Hf2CoSi2 (C2/m)

The starting structure is a calculated one, made by putting other elements into a structure from the Materials Project or the Crystallography Open Database and relaxing it with the learned potential PET-OMat.

r2SCAN: meta-GGA DFT (VASP), gave the structure
PBEsol: plane-wave DFT (VASP), relaxed for itself
SevenNet-0: machine-learned potential, relaxed for itself

Computing times, on virtual CPUs of a shared Intel Xeon server
Method | k-points | One run
r2SCAN (VASP) | 10×10×4 | not given
r2SCAN (GPAW) | 10×10×4 | 7.5 min on 8 CPUs
PBEsol (VASP) | 10×10×4 | not given
SevenNet-0 | n/a | under 1 s on 1 CPU
PBEsol+DMFT (w2dynamics) | 10×10×10 | not given
One run is the wall time to compute the 10-atom cell from scratch, at fixed geometry with those k-points, plus any analysis of its bands, orbitals and charges, which differs between methods. DMFT's k-points and times are for primitive cells, which can have fewer atoms, and one run covers its bands and all the iterations of its loop.

The properties listed below are for a state with no moment on Co. The density of states is a broadened average over interpolated bands, and can be 20% or more from the value at the Fermi level itself.

The crystal is monoclinic (C2/m). Its primitive cell in fractional coordinates:
a, b, c = 5.238, 5.238, 9.308 Å; α, β, γ = 116.46°, 116.46°, 43.06°
Si 0.3569 0.3569 0.9299
Si 0.6431 0.6431 0.0701
Si 0.4874 0.4874 0.6238
Si 0.5126 0.5126 0.3762
Co 0.2766 0.2766 0.1263
Co 0.7234 0.7234 0.8737
Hf 0.0027 0.0027 0.1759
Hf 0.9973 0.9973 0.8241
Hf 0.188 0.188 0.6009
Hf 0.812 0.812 0.3991

Property | Method and value
Formation energy (eV/atom) | r2SCAN gives −0.847, PBEsol gives −0.929, SevenNet-0 gives −0.874
Volume per atom (Å³) | r2SCAN gives 15.31, PBEsol gives 15.15, SevenNet-0 gives 15.60
Bulk modulus (GPa) | SevenNet-0 gives 169
Density of states at E_F (states/eV per atom) | r2SCAN gives 0.60, PBEsol gives 0.63

It has no band gap in r2SCAN, and the states at the Fermi level are mainly Co d and Hf d. Dynamical mean-field theory (PBEsol+DMFT in w2dynamics; U = 7.3 eV and J = 0.88 eV on Co d) describes the paramagnet at 600 K. Such results depend on U and J. The paramagnet is a Fermi liquid. It has a mass enhancement of 1.2 and no large unscreened d moment.

At 0 K, SevenNet-0 finds no imaginary vibration in a supercell of 40 atoms.